Sc3Ti3FeBiSb (P-6)

Sc3Ti3FeBiSb was built from Sc3Zr3FeBi2 (P-62m) by replacing Zr by Ti, then replacing 50% of the Bi by Sb in an ordered pattern.

The geometry is from PBEsol (VASP, 450 eV cutoff) under symmetry constraints. Values from the machine-learned potential PET-OMat-S and MS0 (VASP) follow a separate relaxation.

Computing times, on virtual CPUs of a shared Intel Xeon server
Method | k-points | One run
PBEsol (VASP) | 5×5×8 | not given
MS0 (VASP) | 5×5×8 | not given
PET-OMat-S | n/a | under 1 s on 1 CPU
PBEsol+DMFT (w2dynamics) | 10×6×6 | 14 min on 8 CPUs
One run is the wall time to compute the 9-atom cell from scratch, at fixed geometry with those k-points, plus any analysis of its bands, orbitals and charges, which differs between methods. DMFT's k-points and times are for primitive cells, which can have fewer atoms, and one run covers its bands and all the iterations of its loop.

The anisotropy is the energy with the spins across an axis, as a mean over such directions, less that with them along it. Here that axis is the crystal's main axis of symmetry. It is the spin-orbit part alone, with no dipolar or shape energy, for a perfectly ordered crystal at 0 K, from the magnetic force theorem on a finer k-mesh than the one listed (in the first method, 10×10×17). In tests on 17 metals, PBEsol gave the measured sign for 16, but came within a factor of two for only 10. MS0 is the first meta-GGA “made simple”. The spins were started parallel, and another order may lie lower.

Method | Formation energy (eV/atom) | Spin moment per atom (μB) | Volume per atom (Å³) | Magnetocrystalline anisotropy (positive for an easy axis), in meV/atom
PBEsol | −0.483 | 0.24 | 19.65 | −0.023
PET-OMat-S | −0.449 | n/a | 20.22 | n/a
MS0 | n/a | 0.33 | n/a | n/a

It has no band gap in PBEsol, and the states at the Fermi level are mainly Ti d, Sc d and Fe d. LDA in the program Quantum ESPRESSO disagrees on the spin moment per atom, giving 0.00 μB. Dynamical mean-field theory (PBEsol+DMFT in w2dynamics; U = 6.6 eV and J = 0.82 eV on Fe d; U = 3.7 eV and J = 0.57 eV on Ti d; a static U of 2 eV on Sb p) describes the paramagnet at 600 K. Such results depend on U and J, and some true Mott insulators stay metals. The paramagnet is a Fermi liquid. It has a mass enhancement of 1.2 and no large unscreened d moment.

At 0 K, PET-OMat-S finds no imaginary vibration in a supercell of 18 atoms.

The crystal is hexagonal (P-6). Its primitive cell in POSCAR format:
Sc3Ti3FeBiSb
1.0
7.3189 0 0
-3.6595 6.3384 0
0 0 3.8124
Sc Fe Ti Sb Bi
3 1 3 1 1
Direct
0.3827 0.9937 0
0.6109 0.6173 0
0.0063 0.3891 0
0 0 0
0.7814 0.9979 0.5
0.2165 0.2186 0.5
0.0021 0.7835 0.5
0.3333 0.6667 0.5
0.6667 0.3333 0.5